Relaxed structures: CsPbBr3

In CsPbBr3, every Br atom was replaced by Cl or I. Each began in the structure of CsPbBr3, and the atoms and the lattice relaxed within its symmetry.

CsPbCl3 (Pnma), relaxed in PBE (VASP):
{"group": "Pnma", "cell": {"a": 9.565, "b": 4.496, "c": 16.49}, "sites": [["Cl", "4c", 0.0198, 0.25, 0.8921], ["Cl", "4c", 0.1665, 0.25, 0.4981], ["Cl", "4c", 0.2, 0.75, 0.7082], ["Cs", "4c", 0.0873, 0.75, 0.3256], ["Pb", "4c", 0.1682, 0.25, 0.0604]]}

CsPbCl3 (Pnma), held on the lattice of CsPbBr3, relaxed in PBE (VASP):
{"group": "Pnma", "cell": {"a": 10.11, "b": 4.655, "c": 17.175}, "sites": [["Cl", "4c", 0.0038, 0.25, 0.9012], ["Cl", "4c", 0.1732, 0.25, 0.4955], ["Cl", "4c", 0.2156, 0.75, 0.7011], ["Cs", "4c", 0.0624, 0.75, 0.3188], ["Pb", "4c", 0.1708, 0.25, 0.0535]]}
